Trigonal Ta5Zr3C8 from first principles

Ta5Zr3C8 was modelled from Ta5Nb3C8 (R-3m; itself made from TaC by substitution) by replacing Nb by Hf, then replacing Hf by Zr.

How was it computed?
The DFT code relaxed the cell in PBEsol, with the DFT code's soft PAW datasets, plane waves to 420 eV, Gaussian smearing of 0.1 eV. A copy was also relaxed with the machine-learned potential PET-OMat-S.

Computing times, on virtual CPUs of a shared Intel Xeon (Granite Rapids) server
Method | k-points | One run
PBEsol | 11×11×11 | 2.6 min on 2 CPUs
PET-OMat-S | n/a | under 1 s on 1 CPU
One run is the wall time to compute the 16-atom cell from scratch, at fixed geometry with those k-points, plus any analysis of its bands, orbitals and charges, which differs between methods.

The density of states is a broadened average over interpolated bands, and can be 20% or more from the value at the Fermi level itself. The formation energy's elemental references include diamond-cubic C.

What does the calculation predict?
Property | PBEsol | PET-OMat-S
Formation energy (eV/atom) | −0.816 | −0.789
Volume per atom (Å³) | 11.53 | 11.83
Bulk modulus (GPa) | n/a | 270
Density of states within 0.4 eV of E_F (states/eV per atom) | 0.28 | n/a

It has no band gap in PBEsol, and the states at the Fermi level are mainly Ta d, C p and Zr d.

What is known of its stability?
At 0 K, PET-OMat-S finds no imaginary vibration at the zone centre.

Where are the atoms?
The crystal is trigonal (R-3m). Its primitive cell in extended XYZ format, in Å:
16
Lattice="1.5955 0.9212 20.9251 -1.5955 0.9212 20.9251 0 -1.8424 20.9251" pbc="T T T"
C 0 0 19.532
C 0 0 58.865
C 0 0 35.428
C 0 0 11.716
C 0 0 51.06
C 0 0 27.347
C 0 0 3.911
C 0 0 43.244
Zr 0 0 0
Zr 0 0 54.948
Zr 0 0 7.827
Ta 0 0 39.208
Ta 0 0 15.75
Ta 0 0 31.388
Ta 0 0 47.025
Ta 0 0 23.567